Tetragonal Pb2SnMg2Se5 from first principles

Pb2SnMg2Se5 was built from Pb2SnHg2Se5 (I4mm; itself made from Pb4SnS5 by substitution) by replacing Hg by Mg.

r2SCAN: meta-GGA DFT (VASP), gave the structure
HSE06: hybrid DFT (VASP), at the r2SCAN geometry
PBEsol: plane-wave DFT (VASP), relaxed for itself

Computing times, on virtual CPUs of a shared Intel Xeon server
Method | k-points | One run
r2SCAN (VASP) | 7×7×7 | 2.9 min on 6 CPUs
PBEsol (VASP) | 7×7×7 | 3.9 min on 1 CPU
TPSS (VASP) | 7×7×7 | 15 min on 1 CPU
HSE12s (VASP) | 4×4×4 | 12 min on 16 CPUs
HSE06 (VASP) | 8×8×8 | 70 min on 16 CPUs
One run is the wall time to compute the 10-atom cell from scratch, at fixed geometry with those k-points, plus any analysis of its bands, orbitals and charges, which differs between methods. HSE06 (VASP) takes its exact exchange from every second k-point along each axis.

A machine-learned potential finds that this structure, once disturbed, distorts and gains at least 12 meV per atom. Spin-orbit coupling is left out of the properties listed below, though the crystal holds Pb.

{"space_group": "I4mm (No. 107)", "abc_angstrom": [4.209, 4.209, 29.529], "angles": [90, 90, 90], "sites": [["Se", "2a", 0, 0, 0.5131], ["Se", "2a", 0, 0, 0.2983], ["Se", "2a", 0, 0, 0.8856], ["Se", "2a", 0, 0, 0.0997], ["Se", "2a", 0, 0, 0.6984], ["Sn", "2a", 0, 0, 0.0066], ["Mg", "2a", 0, 0, 0.6029], ["Mg", "2a", 0, 0, 0.797], ["Pb", "2a", 0, 0, 0.2005], ["Pb", "2a", 0, 0, 0.398]]}

Band gap (eV): r2SCAN gives 0.81, HSE06 gives 1.00, PBEsol gives 0.36
Formation energy (eV/atom): r2SCAN gives −0.855, PBEsol gives −0.737
Volume per atom (Å³): r2SCAN gives 26.16, PBEsol gives 25.30
Harmonic-mean electron mass (m_e): r2SCAN gives 0.161, PBEsol gives 0.114

In r2SCAN the gap is direct; the valence edge is mainly Se p and Sn s; the conduction edge is mainly Pb p and Sn p.

At 0 K, the machine-learned potential PET-OMat-S finds it unstable, with imaginary vibration at the zone centre (down to 66i cm⁻¹).